Relaxed structures: Na3W4O12

In Na3W4O12, every Na atom was replaced by Li or K. Each began in the structure of Na3W4O12, and the atoms and the lattice relaxed within its symmetry.

Na3W4O12 (Im-3m), unstable to distortion according to a learned potential, relaxed in PBEsol:
{"group": "Im-3m", "cell": {"a": 7.708}, "sites": [["Na", "6b", 0, 0, 0.5], ["O", "24h", 0, 0.2523, 0.2523], ["W", "8c", 0.25, 0.25, 0.25]]}
